Relaxed structures: RbLaS2

Biaxial strain was applied to RbLaS2 in the (0001) plane. Positive strain is tensile. The atoms and the rest of the lattice relaxed, so that the only stress is the imposed one.

RbLaS2 (R-3m), relaxed in PBE (VASP):
{"group": "R-3m", "cell": {"a": 4.325, "c": 23.046}, "sites": [["La", "3b", 0, 0, 0.5], ["Rb", "3a", 0, 0, 0], ["S", "6c", 0, 0, 0.2325]]}

RbLaS2 (R-3m), relaxed in WC (GPAW):
{"group": "R-3m", "cell": {"a": 4.267, "c": 22.638}, "sites": [["La", "3b", 0, 0, 0.5], ["Rb", "3a", 0, 0, 0], ["S", "6c", 0, 0, 0.2332]]}

RbLaS2 (R-3m), -2% biaxial strain in the (0001) plane, relaxed in PBE (VASP):
{"group": "R-3m", "cell": {"a": 4.238, "c": 23.38}, "sites": [["La", "3b", 0, 0, 0.5], ["Rb", "3a", 0, 0, 0], ["S", "6c", 0, 0, 0.2333]]}

RbLaS2 (R-3m), -2% biaxial strain in the (0001) plane, relaxed in WC (GPAW):
{"group": "R-3m", "cell": {"a": 4.181, "c": 22.996}, "sites": [["La", "3b", 0, 0, 0.5], ["Rb", "3a", 0, 0, 0], ["S", "6c", 0, 0, 0.234]]}

RbLaS2 (R-3m), -1% biaxial strain in the (0001) plane, relaxed in PBE (VASP):
{"group": "R-3m", "cell": {"a": 4.281, "c": 23.213}, "sites": [["La", "3b", 0, 0, 0.5], ["Rb", "3a", 0, 0, 0], ["S", "6c", 0, 0, 0.2329]]}

RbLaS2 (R-3m), -1% biaxial strain in the (0001) plane, relaxed in WC (GPAW):
{"group": "R-3m", "cell": {"a": 4.224, "c": 22.817}, "sites": [["La", "3b", 0, 0, 0.5], ["Rb", "3a", 0, 0, 0], ["S", "6c", 0, 0, 0.2336]]}

RbLaS2 (R-3m), +1% biaxial strain in the (0001) plane, relaxed in PBE (VASP):
{"group": "R-3m", "cell": {"a": 4.368, "c": 22.879}, "sites": [["La", "3b", 0, 0, 0.5], ["Rb", "3a", 0, 0, 0], ["S", "6c", 0, 0, 0.2321]]}

RbLaS2 (R-3m), +1% biaxial strain in the (0001) plane, relaxed in WC (GPAW):
{"group": "R-3m", "cell": {"a": 4.309, "c": 22.457}, "sites": [["La", "3b", 0, 0, 0.5], ["Rb", "3a", 0, 0, 0], ["S", "6c", 0, 0, 0.2327]]}

RbLaS2 (R-3m), +2% biaxial strain in the (0001) plane, relaxed in PBE (VASP):
{"group": "R-3m", "cell": {"a": 4.411, "c": 22.711}, "sites": [["La", "3b", 0, 0, 0.5], ["Rb", "3a", 0, 0, 0], ["S", "6c", 0, 0, 0.2317]]}

RbLaS2 (R-3m), +2% biaxial strain in the (0001) plane, relaxed in WC (GPAW):
{"group": "R-3m", "cell": {"a": 4.352, "c": 22.274}, "sites": [["La", "3b", 0, 0, 0.5], ["Rb", "3a", 0, 0, 0], ["S", "6c", 0, 0, 0.2323]]}

RbLaS2 (R-3m), +2% biaxial strain in the (0001) plane, relaxed in r2SCAN (VASP):
{"group": "R-3m", "cell": {"a": 4.4, "c": 22.621}, "sites": [["La", "3b", 0, 0, 0.5], ["Rb", "3a", 0, 0, 0], ["S", "6c", 0, 0, 0.2323]]}

RbLaS2 (R-3m), +2% biaxial strain in the (0001) plane, other dimensions held, relaxed in PBE (VASP):
{"group": "R-3m", "cell": {"a": 4.411, "c": 23.046}, "sites": [["La", "3b", 0, 0, 0.5], ["Rb", "3a", 0, 0, 0], ["S", "6c", 0, 0, 0.2312]]}

RbLaS2 (R-3m), +2% biaxial strain in the (0001) plane, other dimensions held, relaxed in WC (GPAW):
{"group": "R-3m", "cell": {"a": 4.352, "c": 22.638}, "sites": [["La", "3b", 0, 0, 0.5], ["Rb", "3a", 0, 0, 0], ["S", "6c", 0, 0, 0.2318]]}
